Computed properties of ZrGeSi2Se8 (I-4)

This crystal was built from ZrGeSi2O8 (I-4; itself made from ZrSiO4 by substitution) by replacing O by Se.

We optimised the atoms and lattice with plane-wave PBEsol in VASP, keeping the symmetry. For comparison we relaxed it with the machine-learned potential MACE-MPA-0.

Computing times, on virtual CPUs of a shared server
Method | k-points | One run
PBEsol (VASP) | 6×6×6 | 3.3 min on 2 CPUs
MACE-MPA-0 | n/a | under 1 s on 1 CPU
One run is the wall time to compute the 12-atom cell from scratch, at fixed geometry with those k-points, plus any analysis of its bands, orbitals and charges, which differs between methods.

The density of states is a broadened average over interpolated bands, and can be 20% or more from the value at the Fermi level itself.

The crystal is tetragonal (I-4). Its primitive cell in extended XYZ format, in Å:
12
Lattice="-6.0645 0 0 0 -6.0645 0 3.0323 3.0323 7.1352" pbc="T T T"
Se -1.405 -1.098 4.832
Se -1.161 -1.538 1.264
Se -4.903 -4.527 1.264
Se 1.405 1.098 4.832
Se -1.495 1.871 5.871
Se -4.13 -1.628 2.303
Se -1.934 -4.437 2.303
Se 1.495 -1.871 5.871
Si 0 0 0
Si -3.032 0 3.568
Ge 0 -3.032 3.568
Zr -3.032 -3.032 0

At 0 K, MACE-MPA-0 finds it unstable against strain.

Method | Formation energy (eV/atom) | Volume per atom (Å³) | Density of states within 0.4 eV of E_F (states/eV per atom)
PBEsol | −0.393 | 21.87 | 0.41
MACE-MPA-0 | −0.362 | 23.45 | n/a

It has no band gap in PBEsol, and the states at the Fermi level are mainly Se p.